Relaxed structures from a DFT study of P on N's site in Ta3N5 (Cmcm)

They can include metastable forms and reference structures, such as a clean host or a free molecule. Learned potentials proposed many of the starting structures, and made any amorphous part.

A periodic cell (N49PTa30), relaxed in r2SCAN:
80
Lattice="0 -10.2616 0 0 0 10.2984 -9.6807 -5.1308 0" pbc="T T T"
Ta -7.729 -11.654 0.573
Ta -3.872 -11.602 0.6
Ta -9.671 -6.509 0.566
Ta -5.797 -6.472 0.601
Ta -1.939 -6.524 0.575
N -5.821 -12.249 0.722
N -7.703 -7.09 0.725
N -3.858 -7.121 0.723
N -1.976 -1.971 0.729
N -9.679 -12.221 0.757
N -7.517 -9.809 1.181
N -3.86 -9.761 1.222
N 0.001 -9.783 1.213
N -2.174 -4.683 1.18
N -5.817 -4.631 1.222
Ta -5.883 -13.374 2.571
N -7.765 -12.677 2.572
Ta -7.441 -8.424 2.567
Ta -0.008 -8.26 2.569
Ta -3.814 -8.239 2.572
N -1.919 -7.551 2.571
N -5.695 -7.458 2.573
Ta -2.278 -3.307 2.574
P -0.014 -2.811 2.571
N -4.001 -2.326 2.571
N -9.674 -14.915 3.93
N -3.865 -9.762 3.924
N -5.8 -4.631 3.923
N -7.525 -9.807 3.966
N -2.167 -4.683 3.967
N -5.823 -12.249 4.421
N -7.706 -7.09 4.421
N -3.858 -7.123 4.42
N -0.001 -7.093 4.386
N -1.98 -1.974 4.415
Ta -3.878 -11.6 4.548
Ta -5.802 -6.472 4.544
Ta -7.733 -11.652 4.57
Ta -9.675 -6.508 4.582
Ta -1.942 -6.524 4.573
Ta -7.721 -8.866 5.782
Ta -3.869 -8.866 5.774
Ta 0 -8.886 5.757
Ta -5.809 -3.74 5.775
Ta -1.961 -3.732 5.784
N -7.751 -13.413 5.917
N -9.678 -8.294 5.913
N -5.791 -8.283 5.941
N -1.923 -8.282 5.918
N -3.886 -3.154 5.944
N -7.801 -10.729 6.382
N -3.891 -10.722 6.379
N -5.793 -5.592 6.379
N -1.871 -5.599 6.381
N -0.005 -0.471 6.401
N -9.676 -12.964 7.721
N -5.824 -12.932 7.723
Ta -7.758 -12.258 7.721
Ta -3.885 -12.256 7.723
N -7.733 -7.818 7.724
N -3.849 -7.796 7.722
Ta -9.67 -7.148 7.724
Ta -5.771 -7.124 7.723
Ta -1.897 -7.122 7.723
N -1.941 -2.69 7.722
N 0 -0.471 9.045
N -7.801 -10.73 9.059
N -3.896 -10.723 9.062
N -5.778 -5.591 9.063
N -1.865 -5.598 9.061
N -7.753 -13.414 9.528
N -9.679 -8.296 9.535
N -5.793 -8.284 9.505
N -1.925 -8.283 9.528
N -3.885 -3.153 9.503
Ta -7.725 -8.866 9.656
Ta -3.872 -8.868 9.667
Ta -0.003 -8.883 9.682
Ta -5.812 -3.737 9.666
Ta -1.961 -3.732 9.661

A periodic cell (N49PTa30, charge +2), relaxed in r2SCAN:
80
Lattice="0 -10.2616 0 0 0 10.2984 -9.6807 -5.1308 0" pbc="T T T"
Ta -1.97 -6.594 0.531
Ta -0.006 -1.301 0.544
Ta -7.761 -11.687 0.606
Ta -3.855 -11.633 0.635
Ta -5.845 -6.482 0.643
N -0.016 -7.168 0.675
N -5.8 -12.178 0.789
N -7.814 -7.075 0.848
N -3.899 -7.06 0.774
N -1.874 -1.995 0.834
N -3.86 -9.767 1.224
N -8.139 -9.743 1.172
N -0.028 -9.747 1.221
N -1.411 -4.672 1.169
N -5.823 -4.626 1.231
P -9.631 -9.937 2.13
N -7.757 -12.667 2.571
Ta -3.881 -8.242 2.588
Ta -0.026 -8.219 2.569
Ta -7.768 -8.106 2.639
N -5.821 -7.583 2.573
N -1.943 -7.52 2.559
Ta -5.831 -3.102 2.579
Ta -1.935 -3.002 2.638
N -3.86 -2.479 2.578
N -3.862 -9.765 3.932
N -7.641 -9.74 3.923
N -0.022 -9.724 3.926
N -5.804 -4.63 3.931
N -2.029 -4.618 3.905
N -1.891 -1.924 4.333
N -5.799 -12.213 4.378
N -3.884 -7.087 4.384
N -0.003 -7.095 4.431
N -7.785 -7.035 4.354
Ta -7.742 -11.61 4.524
Ta -3.879 -11.613 4.541
Ta -5.804 -6.47 4.543
Ta -1.95 -6.474 4.511
Ta -9.676 -6.399 4.595
Ta -9.679 -13.934 5.782
Ta -7.743 -8.894 5.761
Ta -3.891 -8.875 5.771
Ta -1.922 -3.754 5.759
Ta -5.787 -3.734 5.763
N -7.719 -13.379 5.912
N -9.679 -8.262 5.912
N -5.819 -8.265 5.909
N -1.953 -8.258 5.922
N -3.848 -3.127 5.905
N -7.762 -10.721 6.377
N -3.866 -10.733 6.377
N -9.657 -5.56 6.386
N -5.804 -5.591 6.377
N -1.918 -5.589 6.364
N -5.778 -12.956 7.743
Ta -7.709 -12.253 7.716
Ta -3.858 -12.258 7.729
N -7.736 -7.816 7.723
N -3.895 -7.824 7.735
N 0 -7.776 7.73
Ta -9.659 -7.131 7.705
Ta -5.801 -7.115 7.723
Ta -1.962 -7.119 7.692
N -1.93 -2.712 7.737
N -7.637 -10.733 9.074
N -3.848 -10.741 9.086
N -5.835 -5.599 9.091
N -2.098 -5.59 9.073
N -0.009 -0.451 9.052
N -1.962 -8.253 9.535
N -9.667 -8.246 9.481
N -7.726 -13.382 9.551
Ta -7.763 -8.887 9.608
N -5.838 -8.276 9.58
Ta -1.905 -3.741 9.617
N -3.839 -3.145 9.594
Ta -3.916 -8.895 9.683
Ta -0.002 -8.843 9.657
Ta -5.788 -3.752 9.679

A periodic cell (N49PTa30, charge +4), relaxed in r2SCAN:
80
Lattice="0 -10.2616 0 0 0 10.2984 -9.6807 -5.1308 0" pbc="T T T"
Ta -7.726 -11.707 0.548
Ta -1.969 -6.586 0.537
Ta 0 -1.3 0.506
Ta -3.848 -11.614 0.605
Ta -5.839 -6.475 0.611
N -0.004 -7.15 0.708
N -5.796 -12.18 0.786
N -3.891 -7.054 0.771
N -7.805 -7.103 0.866
N -1.876 -1.988 0.868
N -8.22 -9.762 1.207
N -3.834 -9.764 1.216
N -0.001 -9.766 1.226
N -1.433 -4.651 1.198
N -5.845 -4.628 1.219
P -9.676 -9.886 2.136
N -7.768 -12.642 2.577
Ta -3.818 -8.26 2.584
Ta -7.558 -8.221 2.635
Ta -0.012 -8.219 2.578
N -5.747 -7.616 2.569
N -1.928 -7.509 2.569
Ta -5.878 -3.124 2.583
Ta -2.12 -3.085 2.638
N -3.935 -2.511 2.578
N -7.576 -9.769 3.929
N -3.861 -9.765 3.936
N 0.001 -9.73 3.934
N -5.815 -4.632 3.939
N -2.087 -4.64 3.925
N -7.817 -7.043 4.225
N -1.86 -1.908 4.219
N -5.794 -12.21 4.387
N -3.89 -7.089 4.395
N -0.007 -7.101 4.432
Ta -7.73 -11.636 4.531
Ta -1.954 -6.502 4.532
Ta -3.886 -11.6 4.556
Ta -5.798 -6.463 4.558
Ta -9.678 -6.381 4.645
Ta -7.754 -8.9 5.762
Ta -3.9 -8.861 5.775
Ta 0.001 -8.784 5.793
Ta -1.923 -3.769 5.762
Ta -5.783 -3.731 5.778
N -7.718 -13.371 5.916
N -9.679 -8.253 5.899
N -5.838 -8.249 5.902
N -1.959 -8.246 5.926
N -3.838 -3.119 5.893
N -7.795 -10.714 6.381
N -3.857 -10.728 6.374
N -9.676 -5.558 6.397
N -5.823 -5.593 6.376
N -1.895 -5.583 6.38
N -9.675 -12.916 7.729
N -5.779 -12.945 7.734
Ta -3.855 -12.252 7.719
Ta -7.706 -12.236 7.708
N -7.746 -7.842 7.733
N -3.897 -7.819 7.734
Ta -9.67 -7.141 7.707
Ta -5.806 -7.121 7.724
Ta -1.956 -7.112 7.703
N -1.929 -2.716 7.735
N -7.617 -10.707 9.091
N -3.843 -10.732 9.082
N -5.838 -5.595 9.081
N -2.085 -5.578 9.089
N -0.002 -0.446 9.052
N -7.728 -13.362 9.549
N -9.679 -8.23 9.489
N -1.952 -8.24 9.542
Ta -7.771 -8.851 9.612
N -5.838 -8.271 9.579
Ta -1.913 -3.722 9.609
N -3.843 -3.138 9.586
Ta -3.909 -8.878 9.676
Ta -0.003 -8.827 9.679
Ta -5.779 -3.746 9.677

A periodic cell (N49PTa30, charge +1, atomic moments summing to 0.7 μB), relaxed in r2SCAN:
80
Lattice="0 -10.2616 0 0 0 10.2984 -9.6807 -5.1308 0" pbc="T T T"
Ta 0 -1.335 0.504
Ta -7.726 -11.671 0.576
Ta -3.868 -11.608 0.6
Ta -5.812 -6.479 0.599
Ta -1.949 -6.536 0.575
N -5.809 -12.248 0.729
N -3.875 -7.117 0.727
N -7.744 -7.101 0.77
N -0.002 -7.097 0.751
N -1.943 -1.979 0.771
N -7.507 -9.824 1.172
N -3.857 -9.767 1.221
N -0.006 -9.773 1.205
N -2.17 -4.697 1.178
N -5.823 -4.639 1.22
N -7.77 -12.678 2.57
Ta -7.396 -8.459 2.565
Ta -0.011 -8.26 2.57
Ta -3.81 -8.25 2.573
N -5.69 -7.465 2.572
N -1.922 -7.549 2.571
Ta -2.305 -3.331 2.569
Ta -5.885 -3.125 2.572
P -0.008 -2.8 2.571
N -4.007 -2.333 2.573
N -9.68 -14.907 3.941
N -3.866 -9.768 3.925
N -5.809 -4.641 3.925
N -7.54 -9.822 3.966
N -2.134 -4.691 3.966
N -5.814 -12.25 4.414
N -7.743 -7.108 4.38
N -3.874 -7.119 4.414
N -0.004 -7.1 4.391
N -1.95 -1.977 4.383
Ta -3.873 -11.608 4.546
Ta -5.815 -6.482 4.546
Ta -7.734 -11.668 4.57
Ta -1.948 -6.534 4.573
Ta -0.006 -1.339 4.633
Ta -9.677 -13.989 5.769
Ta -7.725 -8.879 5.783
Ta -3.875 -8.875 5.774
Ta -5.8 -3.748 5.773
Ta -1.953 -3.745 5.783
N -7.74 -13.416 5.92
N -9.676 -8.291 5.917
N -5.799 -8.288 5.933
N -1.929 -8.283 5.921
N -3.874 -3.157 5.935
N -7.795 -10.735 6.382
N -3.873 -10.73 6.378
N -5.809 -5.601 6.377
N -1.886 -5.603 6.383
N 0 -0.454 6.427
N -9.672 -12.96 7.723
N -5.809 -12.937 7.724
Ta -7.741 -12.261 7.721
Ta -3.872 -12.266 7.723
N -7.734 -7.837 7.722
N -3.856 -7.803 7.722
Ta -9.666 -7.164 7.719
Ta -5.779 -7.133 7.723
Ta -1.907 -7.129 7.722
N -1.931 -2.705 7.723
N -9.673 -5.583 9.018
N -7.806 -10.735 9.058
N -3.881 -10.731 9.065
N -5.796 -5.599 9.063
N -1.867 -5.604 9.061
N -7.74 -13.412 9.53
N -9.676 -8.291 9.532
N -5.802 -8.286 9.513
N -1.933 -8.286 9.526
N -3.871 -3.155 9.513
Ta -7.727 -8.882 9.652
Ta -3.879 -8.876 9.668
Ta -0.001 -8.85 9.679
Ta -5.799 -3.744 9.666
Ta -1.951 -3.747 9.658

A periodic cell (N49PTa30, charge +3, atomic moments summing to 0.7 μB), relaxed in r2SCAN:
80
Lattice="0 -10.2616 0 0 0 10.2984 -9.6807 -5.1308 0" pbc="T T T"
Ta -1.969 -6.589 0.535
Ta -0.001 -1.304 0.529
Ta -7.743 -11.7 0.578
Ta -3.85 -11.624 0.618
Ta -5.84 -6.477 0.624
N -0.008 -7.157 0.691
N -5.798 -12.179 0.787
N -3.893 -7.055 0.774
N -1.878 -1.987 0.844
N -7.804 -7.087 0.851
N -8.189 -9.754 1.189
N -3.848 -9.765 1.219
N -0.015 -9.757 1.224
N -1.426 -4.658 1.184
N -5.835 -4.627 1.224
P -9.664 -9.914 2.141
N -7.762 -12.656 2.568
Ta -3.846 -8.252 2.586
Ta -7.654 -8.158 2.634
Ta -0.019 -8.223 2.573
N -5.784 -7.601 2.571
N -1.936 -7.52 2.563
Ta -5.856 -3.112 2.58
Ta -2.027 -3.033 2.637
N -3.895 -2.497 2.576
N -7.608 -9.753 3.924
N -3.859 -9.765 3.935
N -0.01 -9.729 3.927
N -5.81 -4.631 3.936
N -2.063 -4.627 3.912
N -7.797 -7.039 4.296
N -1.881 -1.917 4.287
N -5.798 -12.212 4.38
N -3.886 -7.086 4.387
N -0.004 -7.101 4.432
Ta -7.737 -11.62 4.528
Ta -1.951 -6.484 4.522
Ta -3.885 -11.606 4.553
Ta -5.799 -6.466 4.556
Ta -9.676 -6.391 4.619
Ta -9.679 -13.925 5.786
Ta -7.747 -8.896 5.761
Ta -3.893 -8.867 5.773
Ta -1.924 -3.759 5.759
Ta -5.787 -3.733 5.768
N -7.72 -13.374 5.915
N -9.679 -8.258 5.906
N -5.826 -8.257 5.907
N -1.955 -8.251 5.923
N -3.846 -3.123 5.901
N -7.776 -10.718 6.377
N -3.864 -10.729 6.377
N -9.668 -5.563 6.388
N -5.813 -5.591 6.378
N -1.908 -5.586 6.371
N -9.679 -12.916 7.73
N -5.779 -12.95 7.74
Ta -3.858 -12.255 7.725
Ta -7.707 -12.245 7.713
N -7.74 -7.831 7.728
N -3.895 -7.82 7.734
Ta -9.664 -7.139 7.708
Ta -5.803 -7.119 7.725
Ta -1.959 -7.114 7.698
N -1.93 -2.716 7.736
N -7.626 -10.721 9.08
N -3.847 -10.735 9.082
N -5.832 -5.596 9.085
N -2.093 -5.584 9.08
N -0.002 -0.451 9.053
N -9.673 -8.237 9.486
N -1.956 -8.245 9.54
N -7.727 -13.372 9.55
Ta -7.767 -8.873 9.611
N -5.837 -8.275 9.58
Ta -1.91 -3.733 9.614
N -3.842 -3.142 9.589
Ta -3.912 -8.887 9.68
Ta -0.002 -8.839 9.668
Ta -5.783 -3.748 9.677

A periodic cell (N49PTa30, charge +6), relaxed in r2SCAN:
80
Lattice="0 -10.2616 0 0 0 10.2984 -9.6807 -5.1308 0" pbc="T T T"
Ta -7.726 -11.732 0.577
Ta -3.863 -11.601 0.624
Ta -1.964 -6.602 0.584
Ta -5.826 -6.466 0.633
Ta 0 -1.264 0.621
N -0.004 -7.173 0.745
N -5.81 -12.195 0.816
N -3.88 -7.067 0.809
N -7.76 -7.09 0.877
N -1.929 -1.976 0.874
P -0.001 -3.943 1.081
N -8.219 -9.797 1.206
N -3.837 -9.765 1.233
N -1.454 -4.675 1.203
N -5.846 -4.629 1.234
N -9.678 -14.891 1.294
N -7.774 -12.633 2.602
Ta -3.808 -8.267 2.602
Ta -7.539 -8.224 2.644
Ta -0.01 -8.22 2.617
N -5.744 -7.653 2.604
N -1.922 -7.501 2.599
Ta -5.892 -3.136 2.607
Ta -2.146 -3.086 2.646
N -3.944 -2.539 2.613
N -7.668 -9.767 3.931
N -1.998 -4.633 3.93
N -3.854 -9.762 3.957
N -0.001 -9.727 3.991
N -5.838 -4.633 3.958
N -7.861 -7.034 4.187
N -1.829 -1.893 4.183
N -5.79 -12.202 4.406
N -3.902 -7.071 4.407
N -0.009 -7.09 4.446
Ta -7.731 -11.634 4.535
Ta -1.96 -6.497 4.536
Ta -3.885 -11.597 4.566
Ta -5.806 -6.464 4.569
Ta -0.003 -1.237 4.715
Ta -7.779 -8.911 5.754
Ta -3.91 -8.849 5.782
Ta -0.006 -8.753 5.809
Ta -1.906 -3.781 5.759
Ta -5.78 -3.72 5.788
N -7.717 -13.369 5.927
N -5.875 -8.241 5.92
N -1.97 -8.241 5.935
N -3.81 -3.11 5.91
N -0.003 -3.088 5.936
N -7.817 -10.708 6.394
N -3.881 -10.716 6.386
N -5.808 -5.585 6.388
N -1.891 -5.577 6.396
N -0.001 -0.419 6.479
N -5.782 -12.936 7.736
Ta -7.708 -12.236 7.706
Ta -3.888 -12.225 7.711
N -3.902 -7.806 7.742
Ta -9.679 -7.08 7.742
Ta -5.787 -7.093 7.719
Ta -1.969 -7.106 7.712
N -7.785 -7.843 7.806
N 0 -7.801 7.757
N -1.897 -2.714 7.81
N -7.532 -10.738 9.099
N -3.825 -10.738 9.1
N -5.859 -5.604 9.1
N -2.161 -5.605 9.105
N -0.009 -0.499 9.148
Ta -7.613 -8.883 9.532
Ta -2.078 -3.748 9.54
N -7.748 -13.361 9.562
N -5.78 -8.275 9.594
N -1.941 -8.231 9.563
N -3.91 -3.144 9.586
Ta -3.867 -8.887 9.693
Ta -0.009 -8.817 9.691
Ta -5.828 -3.757 9.694
N -9.679 -8.449 9.78

A periodic cell (N49PTa30, charge +5, atomic moments summing to 0.5 μB), relaxed in r2SCAN:
80
Lattice="0 -10.2616 0 0 0 10.2984 -9.6807 -5.1308 0" pbc="T T T"
Ta -7.59 -11.689 0.496
Ta -2.09 -6.564 0.495
Ta 0 -1.275 0.52
Ta -3.803 -11.597 0.613
Ta -5.879 -6.463 0.62
N -5.738 -12.163 0.805
N -3.945 -7.036 0.794
N -0.001 -6.827 0.847
N -7.829 -7.103 0.884
N -1.852 -1.967 0.894
N -9.676 -14.8 1.171
N -8.23 -9.773 1.198
N -3.821 -9.748 1.212
N -5.861 -4.615 1.213
N -1.454 -4.644 1.202
P -0.001 -5.306 1.807
N -7.757 -12.652 2.565
Ta -3.827 -8.273 2.605
Ta -7.595 -8.233 2.641
Ta -0.009 -8.233 2.644
N -5.783 -7.652 2.58
N -1.933 -7.531 2.559
Ta -5.867 -3.139 2.605
Ta -2.094 -3.099 2.639
N -3.904 -2.532 2.588
N -7.627 -9.775 3.928
N -3.857 -9.772 3.945
N 0 -9.738 3.942
N -5.819 -4.641 3.944
N -2.033 -4.646 3.923
N -7.815 -7.059 4.247
N -1.869 -1.929 4.247
N -5.791 -12.219 4.392
N -3.893 -7.088 4.392
Ta -7.727 -11.639 4.519
N -0.005 -7.114 4.457
Ta -1.958 -6.504 4.524
Ta -3.88 -11.612 4.562
Ta -5.805 -6.476 4.563
Ta -0.001 -1.273 4.64
Ta -9.679 -13.91 5.814
Ta -7.758 -8.906 5.759
Ta -3.9 -8.87 5.782
Ta -1.922 -3.773 5.756
Ta -5.78 -3.738 5.783
N -7.713 -13.379 5.927
N -5.839 -8.258 5.909
N -1.962 -8.256 5.937
N -3.837 -3.127 5.901
N 0 -3.119 5.912
N -7.791 -10.72 6.375
N -3.865 -10.732 6.38
N -9.677 -5.56 6.391
N -5.82 -5.601 6.38
N -1.905 -5.59 6.374
N -5.778 -12.955 7.749
N -9.675 -12.884 7.727
Ta -7.703 -12.226 7.689
Ta -3.857 -12.248 7.718
N -7.749 -7.841 7.736
Ta -9.672 -7.131 7.694
Ta -5.806 -7.12 7.717
Ta -1.958 -7.101 7.688
N -1.929 -2.71 7.736
N -3.896 -7.825 7.751
N -0.001 -0.399 9.037
N -7.549 -10.68 9.064
N -3.818 -10.726 9.083
N -5.863 -5.593 9.085
N -2.126 -5.551 9.064
N 0 -3.036 9.508
N -7.742 -13.324 9.586
Ta -7.768 -8.833 9.591
N -5.845 -8.264 9.597
N -1.935 -8.195 9.586
Ta -1.915 -3.707 9.589
N -3.835 -3.131 9.605
Ta -3.919 -8.879 9.668
Ta 0 -8.84 9.654
Ta -5.766 -3.751 9.668

A periodic cell (N49PTa30), relaxed in r2SCAN:
80
Lattice="0 -10.2616 0 0 0 10.2984 -9.6807 -5.1308 0" pbc="T T T"
Ta -0.02 -1.563 0.498
Ta -7.741 -11.639 0.604
Ta -3.883 -11.639 0.618
Ta -5.806 -6.52 0.597
Ta -1.944 -6.524 0.619
N -5.813 -12.242 0.746
N -7.704 -7.228 0.703
N -3.88 -7.119 0.751
N -0.008 -7.129 0.774
N -1.958 -1.993 0.756
N -7.75 -9.809 1.22
N -3.88 -9.786 1.225
N -5.837 -4.656 1.21
N -1.951 -4.665 1.214
P -8.908 -4.757 1.438
Ta -5.829 -13.347 2.575
N -7.72 -12.528 2.617
Ta -7.763 -8.263 2.555
Ta -3.902 -8.236 2.578
N -5.811 -7.557 2.572
N -1.968 -7.5 2.599
Ta -1.955 -3.134 2.577
N -0.016 -2.525 2.565
N -3.894 -2.432 2.571
Ta -0.02 -8.049 2.683
N -7.715 -9.754 3.932
N -3.868 -9.767 3.922
N -5.816 -4.629 3.91
N -1.99 -4.65 3.929
N -0.148 -9.713 3.95
N -7.769 -7.059 4.349
N -5.792 -12.223 4.403
N -3.899 -7.095 4.397
N -1.941 -1.967 4.369
Ta -7.709 -11.595 4.545
Ta -3.866 -11.618 4.527
N -0.004 -7.025 4.455
Ta -5.836 -6.478 4.512
Ta -0.02 -1.328 4.5
Ta -1.988 -6.481 4.565
Ta -7.747 -8.873 5.768
Ta -3.881 -8.884 5.768
Ta -0.005 -8.876 5.787
Ta -5.805 -3.75 5.764
Ta -1.943 -3.754 5.769
N -7.741 -13.404 5.896
N -5.813 -8.278 5.897
N -1.944 -8.278 5.918
N -3.867 -3.153 5.899
N -0.006 -3.141 5.879
N -7.728 -10.706 6.392
N -3.871 -10.738 6.369
N -9.634 -5.61 6.359
N -5.822 -5.604 6.36
N -1.94 -5.598 6.395
N -9.67 -12.977 7.731
N -5.792 -12.957 7.699
Ta -7.719 -12.28 7.712
Ta -3.861 -12.276 7.715
N -7.747 -7.81 7.715
N -3.866 -7.827 7.715
Ta -1.934 -7.164 7.73
Ta -5.798 -7.147 7.705
N -1.94 -2.717 7.711
Ta -0.006 -2.02 7.68
N -7.713 -10.766 9.064
N -3.857 -10.756 9.07
N -5.794 -5.628 9.06
N -1.955 -5.637 9.07
N -0.159 -0.515 9.06
N -7.715 -13.413 9.481
N -5.786 -8.321 9.493
N -1.926 -8.302 9.543
N -3.877 -3.171 9.525
N -0.001 -3.226 9.492
Ta -9.656 -14.05 9.645
Ta -7.713 -8.913 9.659
Ta -3.862 -8.909 9.678
Ta -5.817 -3.777 9.666
Ta -1.975 -3.8 9.665

A periodic cell (N49PTa30, charge +2), relaxed in r2SCAN:
80
Lattice="0 -10.2616 0 0 0 10.2984 -9.6807 -5.1308 0" pbc="T T T"
Ta -7.71 -11.639 0.592
Ta -3.884 -11.632 0.619
Ta -5.802 -6.509 0.603
Ta -1.964 -6.533 0.608
Ta -0.026 -1.632 0.57
N -9.675 -12.366 0.7
N -5.811 -12.245 0.728
N -7.709 -7.169 0.718
N -3.872 -7.119 0.736
N -1.964 -1.979 0.77
N -7.73 -9.798 1.201
N -3.882 -9.779 1.217
N -1.954 -4.677 1.197
N -5.813 -4.649 1.206
P -8.829 -4.974 2.232
N -0.013 -2.616 2.547
Ta -5.829 -13.348 2.572
Ta -9.655 -13.09 2.615
N -7.711 -12.443 2.594
Ta -7.73 -8.284 2.558
Ta -3.893 -8.234 2.57
N -5.798 -7.554 2.565
N -1.955 -7.486 2.575
Ta -1.977 -3.158 2.579
N -3.91 -2.445 2.564
N -0.014 -9.762 3.803
N -3.86 -9.772 3.909
N -7.689 -9.749 3.948
N -5.807 -4.63 3.912
N -1.993 -4.646 3.935
N -1.937 -1.971 4.348
N -9.678 -12.153 4.444
N -5.792 -12.231 4.403
N -7.755 -7.082 4.359
N -3.892 -7.104 4.39
Ta -3.868 -11.618 4.521
Ta -5.819 -6.481 4.514
Ta -1.985 -6.484 4.546
Ta -7.697 -11.589 4.552
Ta -9.678 -6.572 4.56
Ta -9.679 -13.987 5.702
Ta -3.881 -8.89 5.75
Ta -7.729 -8.876 5.779
Ta -5.798 -3.754 5.751
Ta -1.956 -3.749 5.769
N -7.742 -13.403 5.897
N -5.814 -8.283 5.907
N -1.93 -8.287 5.887
N -3.86 -3.156 5.912
N -0.004 -3.093 5.895
N -7.733 -10.709 6.4
N -3.865 -10.738 6.359
N -5.826 -5.604 6.356
N -1.95 -5.596 6.381
N -0.011 -0.45 6.35
N -9.678 -13.023 7.685
N -5.79 -12.935 7.704
Ta -7.67 -12.27 7.702
Ta -3.844 -12.26 7.718
N -7.767 -7.787 7.728
N -3.876 -7.812 7.696
Ta -9.676 -7.083 7.711
Ta -5.81 -7.129 7.705
Ta -1.992 -7.143 7.698
N -1.91 -2.677 7.725
N -1.931 -5.633 9.049
N -7.725 -10.755 9.05
N -3.861 -10.754 9.07
N -5.785 -5.623 9.06
N -0.011 -0.457 9.231
N -7.73 -13.442 9.505
Ta 0 -8.791 9.464
N -5.796 -8.311 9.495
N -1.947 -8.298 9.512
N -3.871 -3.175 9.515
N -0.004 -3.173 9.544
Ta -7.707 -8.909 9.652
Ta -3.882 -8.908 9.673
Ta -5.801 -3.783 9.672
Ta -1.983 -3.806 9.656

A periodic cell (N49PTa30, charge +4), relaxed in r2SCAN:
80
Lattice="0 -10.2616 0 0 0 10.2984 -9.6807 -5.1308 0" pbc="T T T"
Ta -0.106 -1.572 0.449
Ta -5.67 -6.594 0.484
Ta -7.753 -11.675 0.648
Ta -3.92 -11.632 0.635
Ta -1.887 -6.532 0.634
N -9.676 -12.486 0.764
N -5.84 -12.3 0.75
N -3.815 -7.076 0.773
N -7.733 -6.924 0.814
N -1.992 -1.942 0.765
N -7.791 -9.752 1.195
N -3.897 -9.771 1.213
N -6.333 -4.678 1.173
N -1.875 -4.659 1.216
P -7.808 -5.374 1.717
N -0.013 -2.382 2.538
Ta -5.815 -13.331 2.641
N -7.752 -12.619 2.593
Ta -3.883 -8.258 2.603
Ta -7.739 -8.217 2.618
N -5.801 -7.57 2.554
N -1.944 -7.539 2.605
Ta -1.953 -3.121 2.59
N -3.888 -2.46 2.566
Ta -0.018 -8.136 2.753
N -3.859 -9.774 3.93
N -0.091 -9.75 3.867
N -7.75 -9.74 3.931
N -5.744 -4.631 3.896
N -1.965 -4.633 3.933
N -5.805 -12.212 4.375
N -7.763 -7.123 4.441
N -3.9 -7.097 4.396
N -0.008 -7.048 4.396
N -1.94 -1.97 4.378
Ta -7.711 -11.564 4.537
Ta -3.854 -11.617 4.543
Ta -5.823 -6.496 4.498
Ta -2.002 -6.469 4.539
Ta -0.012 -1.38 4.493
Ta -3.882 -8.891 5.772
Ta -0.016 -8.873 5.763
Ta -7.752 -8.846 5.801
Ta -5.814 -3.754 5.75
Ta -1.958 -3.746 5.775
N -7.755 -13.411 5.893
N -5.81 -8.272 5.915
N -1.944 -8.272 5.909
N -3.879 -3.144 5.917
N -0.02 -3.119 5.918
N -9.678 -5.586 6.349
N -5.868 -5.598 6.345
N -7.711 -10.721 6.37
N -3.864 -10.742 6.376
N -1.986 -5.595 6.381
N -5.806 -12.98 7.722
Ta -7.704 -12.259 7.672
Ta -3.837 -12.267 7.716
N -7.758 -7.769 7.726
N -3.896 -7.822 7.725
N -0.012 -7.835 7.698
Ta -9.679 -7.092 7.656
Ta -5.813 -7.102 7.668
Ta -2.013 -7.126 7.695
N -1.928 -2.686 7.753
N -3.922 -10.756 9.074
N -7.752 -10.745 9.056
N -5.619 -5.589 9.063
N -1.907 -5.635 9.08
N -0.099 -0.428 9.152
N -7.751 -13.367 9.487
Ta -0.008 -8.775 9.458
N -1.956 -8.301 9.523
N -9.673 -8.268 9.575
N -5.824 -8.245 9.578
Ta -5.834 -3.719 9.581
N -3.889 -3.176 9.561
Ta -7.735 -8.966 9.659
Ta -3.862 -8.928 9.665
Ta -1.998 -3.812 9.668

A periodic cell (N49PTa30, charge +1, atomic moments summing to 0.6 μB), relaxed in r2SCAN:
80
Lattice="0 -10.2616 0 0 0 10.2984 -9.6807 -5.1308 0" pbc="T T T"
Ta -0.02 -1.604 0.507
Ta -7.73 -11.638 0.612
Ta -3.884 -11.639 0.618
Ta -5.797 -6.528 0.593
Ta -1.944 -6.52 0.622
N -5.809 -12.25 0.739
N -7.693 -7.236 0.696
N -3.871 -7.125 0.749
N -0.004 -7.16 0.757
N -1.953 -1.984 0.752
N -7.74 -9.809 1.219
N -3.878 -9.787 1.225
N -5.842 -4.665 1.211
N -1.947 -4.662 1.208
P -8.814 -4.799 1.57
N -0.01 -2.51 2.547
N -7.71 -12.504 2.615
Ta -7.744 -8.268 2.555
Ta -3.897 -8.238 2.578
N -5.806 -7.564 2.573
N -1.964 -7.493 2.596
Ta -5.824 -3.087 2.578
Ta -1.962 -3.136 2.581
N -3.891 -2.438 2.567
Ta -0.011 -8.016 2.676
N -7.717 -9.755 3.938
N -3.858 -9.77 3.921
N -0.116 -9.722 3.883
N -5.809 -4.628 3.912
N -1.984 -4.645 3.93
N -7.765 -7.066 4.347
N -5.787 -12.228 4.404
N -3.897 -7.096 4.396
N -1.937 -1.969 4.363
Ta -7.7 -11.596 4.548
Ta -3.863 -11.618 4.529
N -0.001 -7.024 4.455
Ta -5.833 -6.479 4.511
Ta -0.011 -1.346 4.492
Ta -1.993 -6.479 4.563
Ta -7.743 -8.876 5.771
Ta -3.879 -8.886 5.764
Ta -0.003 -8.868 5.761
Ta -5.804 -3.753 5.764
Ta -1.941 -3.75 5.769
N -7.742 -13.403 5.898
N -5.811 -8.281 5.898
N -1.937 -8.277 5.908
N -3.865 -3.157 5.909
N -0.002 -3.126 5.881
N -9.651 -5.597 6.341
N -7.72 -10.712 6.4
N -3.869 -10.738 6.368
N -5.83 -5.606 6.359
N -1.939 -5.597 6.395
N -9.672 -13.011 7.733
N -5.798 -12.956 7.712
Ta -7.706 -12.28 7.714
Ta -3.856 -12.274 7.714
N -7.748 -7.807 7.72
N -3.861 -7.825 7.711
Ta -1.948 -7.156 7.721
Ta -9.678 -7.129 7.672
Ta -5.795 -7.144 7.701
N -1.928 -2.699 7.717
N -7.727 -10.778 9.067
N -3.859 -10.759 9.071
N -5.77 -5.632 9.061
N -1.935 -5.637 9.066
N -0.1 -0.503 9.101
N -7.732 -13.453 9.512
N -9.677 -8.336 9.502
N -5.783 -8.327 9.487
N -1.928 -8.305 9.541
N -3.873 -3.179 9.522
Ta -9.675 -14.012 9.591
Ta -7.703 -8.917 9.65
Ta -3.867 -8.914 9.676
Ta -5.808 -3.785 9.673
Ta -1.979 -3.803 9.656
